Tetragonal Co2Cu7Al3 from first principles

Co2Cu7Al3 was derived from Ni2Cu7Al3 (I-4m2; itself made from Cu3Al by substitution) by replacing Ni by Co.

How was it computed?
We optimised the atoms and lattice with plane-wave r2SCAN in VASP, keeping the symmetry. For comparison we relaxed it with PBEsol (VASP) and the machine-learned potential SevenNet-0.

Computing times, on virtual CPUs of a shared Intel Xeon server
Method | k-points | One run
r2SCAN (VASP) | 9×9×9 | 3.5 min on 16 CPUs
PBEsol (VASP) | 9×9×9 | 1.9 min on 6 CPUs
SevenNet-0 | n/a | under 1 s on 1 CPU
One run is the wall time to compute the 12-atom cell from scratch, at fixed geometry with those k-points, plus any analysis of its bands, orbitals and charges, which differs between methods.

The properties listed below are for a state with no moment on Co. The density of states is a broadened average over interpolated bands, and can be 20% or more from the value at the Fermi level itself.

What does the calculation predict?
Property | r2SCAN | PBEsol | SevenNet-0
Formation energy (eV/atom) | −0.127 | −0.176 | −0.161
Volume per atom (Å³) | 11.73 | 11.65 | 12.14
Bulk modulus (GPa) | n/a | n/a | 138
Density of states within 0.4 eV of E_F (states/eV per atom) | 0.49 | 0.52 | n/a

It has no band gap in r2SCAN.

What is known of its stability?
At 0 K, SevenNet-0 finds no imaginary vibration in a supercell of 48 atoms.

Where are the atoms?
data_Co2Cu7Al3
_symmetry_space_group_name_H-M 'I-4m2'
_symmetry_Int_Tables_number 119
_cell_length_a 3.614
_cell_length_b 3.614
_cell_length_c 21.543
_cell_angle_alpha 90
_cell_angle_beta 90
_cell_angle_gamma 90
loop_
_atom_site_label
_atom_site_fract_x
_atom_site_fract_y
_atom_site_fract_z
Al1 0 0 0.3308
Al2 0 0 0
Co1 0 0 0.5
Co2 0.5 0 0.25
Cu1 0 0.5 0.083
Cu2 0.5 0 0.0849
Cu3 0 0 0.1692
Cu4 0 0.5 0.25